Fe2Pt3Cu2 (C2/m)

This crystal was built from Fe2Pt3Ni2 (C2/m; itself made from Ni by substitution) by replacing Ni by Cu.

Method
The geometry is from PBEsol (420 eV cutoff) under symmetry constraints. Values from the hybrid HSE06, the machine-learned potential MACE-MPA-0 and r2SCAN follow a separate relaxation.

Computing times, on virtual CPUs of a shared AMD EPYC server
Method | k-points | One run
PBEsol | 15×15×5 | 3.3 min on 2 CPUs
r2SCAN | 15×15×5 | 2.6 min on 2 CPUs
HSE06 | 12×12×4 | 70 s on 16 CPUs
MACE-MPA-0 | n/a | under 1 s on 1 CPU
PBEsol+DMFT (w2dynamics) | 14×14×4 | not given
One run is the wall time to compute the 7-atom cell from scratch, at fixed geometry with those k-points, plus any analysis of its bands, orbitals and charges, which differs between methods. DMFT's k-points and times are for primitive cells, which can have fewer atoms, and one run covers its bands and all the iterations of its loop.

HSE06 tends to make a metal's bands too wide and its moments too large, so a GGA is often nearer to measurement. The density of states is a broadened average over interpolated bands, and can be 20% or more from the value at the Fermi level itself. Bulk Fe2Pt3Cu2 was computed with parallel spins. At its relaxed geometry under PBEsol, the lower of two antiparallel starts ends about 20 meV per magnetic atom higher, and no other order was tried.

Structure
The crystal is monoclinic (C2/m). Its primitive cell in extended XYZ format, in Å:
7
Lattice="4.4486 -1.3538 0.0223 4.4486 1.3538 0.0223 -0.7668 0 7.6321" pbc="T T T"
Fe 6.089 0 2.839
Fe 2.042 0 4.838
Cu 3.627 0 1.657
Cu 4.504 0 6.02
Pt 6.918 0 7.018
Pt 1.212 0 0.659
Pt -0.383 0 3.816

Properties
Property | Method and value
Formation energy (eV/atom) | PBEsol gives −0.096, HSE06 gives −0.271, MACE-MPA-0 gives −0.135, r2SCAN gives −0.175
Spin moment per atom (μB) | PBEsol gives 0.92, HSE06 gives 1.08, r2SCAN gives 1.01
Volume per atom (Å³) | PBEsol gives 13.14, HSE06 gives 13.78, MACE-MPA-0 gives 13.75, r2SCAN gives 13.52
Bulk modulus (GPa) | MACE-MPA-0 gives 188
Density of states at E_F (states/eV per atom) | PBEsol gives 0.70, HSE06 gives 0.40, r2SCAN gives 0.66

It has no band gap in PBEsol, and the states at the Fermi level are mainly Fe d and Pt d. It has none in HSE06 either. Dynamical mean-field theory (PBEsol+DMFT in w2dynamics; U = 6.6 eV and J = 0.82 eV on Fe d) describes the paramagnet at 600 K. Such results depend on U and J. The paramagnet is a bad metal, in which d electrons of Fe scatter too strongly to form quasiparticles, so it has no mass enhancement. It has unscreened d moments of up to 2.5 μB.

Stability
At 0 K, MACE-MPA-0 finds no imaginary vibration in a supercell of 56 atoms.